Relaxed structures: Sb3InO4Se2

In Sb3InO4Se2 at 8 GPa, every Se atom was replaced by S or Te. Each began in the structure of Sb3InO4Se2, and the atoms and the lattice relaxed at 8 GPa within its symmetry.

Sb3InO4S2 (Amm2), at 8 GPa, relaxed in PBEsol (VASP):
{"group": "Amm2", "cell": {"a": 5.074, "b": 5.076, "c": 11.281}, "sites": [["In", "2a", 0, 0, 0.373], ["O", "8f", 0.2513, 0.2494, 0.7489], ["S", "2a", 0, 0, 0.9846], ["S", "2b", 0.5, 0, 0.4835], ["Sb", "2a", 0, 0, 0.6512], ["Sb", "2b", 0.5, 0, 0.1466], ["Sb", "2b", 0.5, 0, 0.8654]]}

Sb3InO4Te2 (Amm2), at 8 GPa, relaxed in PBEsol (VASP):
{"group": "Amm2", "cell": {"a": 5.253, "b": 5.275, "c": 11.881}, "sites": [["In", "2a", 0, 0, 0.3605], ["O", "8f", 0.2522, 0.247, 0.7486], ["Sb", "2a", 0, 0, 0.6547], ["Sb", "2b", 0.5, 0, 0.1533], ["Sb", "2b", 0.5, 0, 0.8518], ["Te", "2a", 0, 0, 0.9941], ["Te", "2b", 0.5, 0, 0.4911]]}
